Relaxed structures: CsNa2SbSeS3

In CsNa2SbSeS3, every Cs atom was replaced by Li, K or Rb. Each began in the structure of CsNa2SbSeS3, and the atoms and the lattice relaxed within its symmetry.

LiNa2SbSeS3 (Cm), relaxed in PBEsol:
{"group": "Cm", "cell": {"a": 6.848, "b": 10.234, "c": 6.185, "beta": 123.03}, "sites": [["Li", "2a", 0.4378, 0.5, 0.883], ["Na", "4b", 0.1496, 0.2204, 0.479], ["S", "2a", 0.3379, 0.5, 0.4182], ["S", "4b", 0.2354, 0.1811, 0.0176], ["Sb", "2a", 0.4595, 0, 0.0423], ["Se", "2a", 0.4946, 0, 0.6634]]}

LiNa2SbSeS3 (Cm), relaxed in r2SCAN+SOC:
{"group": "Cm", "cell": {"a": 6.902, "b": 10.477, "c": 6.265, "beta": 122.84}, "sites": [["Li", "2a", 0.0665, 0, 0.1326], ["Na", "4b", 0.3555, 0.2914, 0.5368], ["S", "2a", 0.1619, 0, 0.583], ["S", "4b", 0.2595, 0.3239, 0.9715], ["Sb", "2a", 0.0377, 0.5, 0.9472], ["Se", "2a", 0.0039, 0.5, 0.3205]]}

KNa2SbSeS3 (Cm), relaxed in PBEsol:
{"group": "Cm", "cell": {"a": 7.995, "b": 9.607, "c": 6.694, "beta": 126.49}, "sites": [["K", "2a", 0.4872, 0.5, 0.0155], ["Na", "4b", 0.0941, 0.2618, 0.4992], ["S", "2a", 0.4352, 0, 0.6149], ["S", "4b", 0.2976, 0.1972, 0.9936], ["Sb", "2a", 0.469, 0, 0.9896], ["Se", "2a", 0.3252, 0.5, 0.3944]]}

KNa2SbSeS3 (Cm), relaxed in r2SCAN+SOC:
{"group": "Cm", "cell": {"a": 8.199, "b": 9.703, "c": 6.753, "beta": 126.75}, "sites": [["K", "2a", 0.0052, 0, 0.985], ["Na", "4b", 0.4237, 0.238, 0.5008], ["S", "2a", 0.062, 0.5, 0.3826], ["S", "4b", 0.1915, 0.3048, 0.006], ["Sb", "2a", 0.0256, 0.5, 0.0099], ["Se", "2a", 0.1768, 0, 0.6091]]}

RbNa2SbSeS3 (Cm), relaxed in PBEsol:
{"group": "Cm", "cell": {"a": 8.369, "b": 9.904, "c": 6.787, "beta": 127.66}, "sites": [["Na", "4b", 0.4452, 0.2389, 0.5021], ["Rb", "2a", 0.0024, 0, 0.9857], ["S", "2a", 0.052, 0.5, 0.3785], ["S", "4b", 0.1828, 0.3077, 0.0077], ["Sb", "2a", 0.0192, 0.5, 0.0087], ["Se", "2a", 0.1704, 0, 0.6074]]}

RbNa2SbSeS3 (Cm), relaxed in r2SCAN+SOC:
{"group": "Cm", "cell": {"a": 8.606, "b": 10.104, "c": 6.821, "beta": 128.42}, "sites": [["Na", "4b", 0.0343, 0.2592, 0.4987], ["Rb", "2a", 0.0021, 0, 0.0127], ["S", "2a", 0.4535, 0, 0.624], ["S", "4b", 0.3289, 0.1893, 0.993], ["Sb", "2a", 0.4857, 0, 0.9918], ["Se", "2a", 0.3323, 0.5, 0.3883]]}

RbNa2SbSeS3 (Cm), held on the lattice of CsNa2SbSeS3, relaxed in r2SCAN:
{"group": "Cm", "cell": {"a": 8.973, "b": 10.35, "c": 6.913, "beta": 129.61}, "sites": [["Na", "4b", 0.4819, 0.2417, 0.4998], ["Rb", "2a", 0.4941, 0.5, 0.9881], ["S", "2a", 0.0436, 0.5, 0.3736], ["S", "4b", 0.1607, 0.3142, 0.0062], ["Sb", "2a", 0.0109, 0.5, 0.0081], ["Se", "2a", 0.1661, 0, 0.6182]]}

RbNa2SbSeS3 (Cm), held on the lattice of CsNa2SbSeS3, relaxed in PBEsol:
{"group": "Cm", "cell": {"a": 8.787, "b": 10.271, "c": 6.858, "beta": 129.24}, "sites": [["Na", "4b", 0.0223, 0.2588, 0.4995], ["Rb", "2a", 0.0046, 0, 0.0116], ["S", "2a", 0.4563, 0, 0.6243], ["S", "4b", 0.3344, 0.1872, 0.9937], ["Sb", "2a", 0.4883, 0, 0.992], ["Se", "2a", 0.3372, 0.5, 0.3856]]}

RbNa2SbSeS3 (Cm), held on the lattice of CsNa2SbSeS3, relaxed in r2SCAN+SOC:
{"group": "Cm", "cell": {"a": 8.973, "b": 10.347, "c": 6.914, "beta": 129.6}, "sites": [["Na", "4b", 0.0183, 0.2583, 0.5003], ["Rb", "2a", 0.0059, 0, 0.0119], ["S", "2a", 0.4563, 0, 0.6263], ["S", "4b", 0.3392, 0.1858, 0.9938], ["Sb", "2a", 0.4891, 0, 0.9919], ["Se", "2a", 0.3338, 0.5, 0.3817]]}
